Computed properties of As4Se2S3 (C2/c)

The starting structure is a calculated one from the Alexandria database (agm005657717).

r2SCAN+D3(BJ): meta-GGA DFT (VASP), gave the structure
HSE06+D3(BJ): hybrid DFT (VASP), at the r2SCAN+D3(BJ) geometry

Computing times, on virtual CPUs of a shared Intel Xeon server
Method | k-points | One run
r2SCAN+D3(BJ) (VASP) | 3×3×3 | 5 min on 2 CPUs
r2SCAN+rVV10 (VASP) | 3×3×3 | 7.9 min on 1 CPU
MGGAC (VASP) | 3×3×3 | 7.8 min on 1 CPU
revPBE0 (VASP) | 2×2×2 | 2.6 min on 8 CPUs
HSE06+D3(BJ) (VASP) | 2×2×2 | 4.7 min on 8 CPUs
One run is the wall time to compute the 18-atom cell from scratch, at fixed geometry with those k-points, plus any analysis of its bands, orbitals and charges, which differs between methods. Semilocal runs correct the energies, forces and stresses of HSE06+D3(BJ) (VASP) for a coarse k-mesh, and a single run's time leaves them out.

A machine-learned potential finds that this structure, once disturbed, distorts and gains at least 12 meV per atom. The formation energy's elemental references include the S8 molecule. Optical values are for the mean permittivity over polarisations, from direct transitions, broadened by 0.1 eV or more, and lack excitons, local fields and phonons. They have a k-mesh of their own (4×4×4), which can leave them a few per cent off. For HSE06+D3(BJ) they come from the transitions of r2SCAN+D3(BJ), all moved by the difference between the direct gaps, which can jump by a few tenths of an eV where that gap changes its k-point or its bands. The onset of absorption is not the band gap. In tests on known crystals, it was typically 23% too low in PBEsol and 8% too low in r2SCAN, but 9% too high with the hybrid HSE06. The HSE06+D3(BJ) k-mesh is coarse, which can put its gap about 0.05 eV off.

The crystal is monoclinic (C2/c). Its primitive cell in POSCAR format:
As4Se2S3
1.0
4.9939 -5.5748 0.0186
4.9939 5.5748 0.0186
-2.9055 0 8.2541
S As Se
6 8 4
Direct
0.6608 0.3392 0.75
0.3392 0.6608 0.25
0.9522 0.2051 0.0743
0.0478 0.7949 0.9257
0.7949 0.0478 0.4257
0.2051 0.9522 0.5743
0.0333 0.1719 0.6504
0.9667 0.8281 0.3496
0.8281 0.9667 0.8496
0.1719 0.0333 0.1504
0.6628 0.55 0.9834
0.3372 0.45 0.0166
0.45 0.3372 0.5166
0.55 0.6628 0.4834
0.8058 0.5506 0.4017
0.1942 0.4494 0.5983
0.4494 0.1942 0.0983
0.5506 0.8058 0.9017

Property | Method and value
Band gap (eV) | r2SCAN+D3(BJ) gives 0.90, HSE06+D3(BJ) gives 1.39
Formation energy (eV/atom) | r2SCAN+D3(BJ) gives −0.094
Volume per atom (Å³) | r2SCAN+D3(BJ) gives 25.57
Onset of strong absorption (10 per μm), in eV | r2SCAN+D3(BJ) gives 1.76, HSE06+D3(BJ) gives 2.23

In r2SCAN+D3(BJ) the gap is indirect; the valence edge is mainly As p, Se p and S p. revPBE0 typically makes a semiconductor's gap 0.6 eV too wide. The hybrid revPBE0 in the program VASP disagrees on the band gap, giving 2.09 eV.

At 0 K, rev-vdW-DF2 in the program VASP finds almost no stiffness against one strain.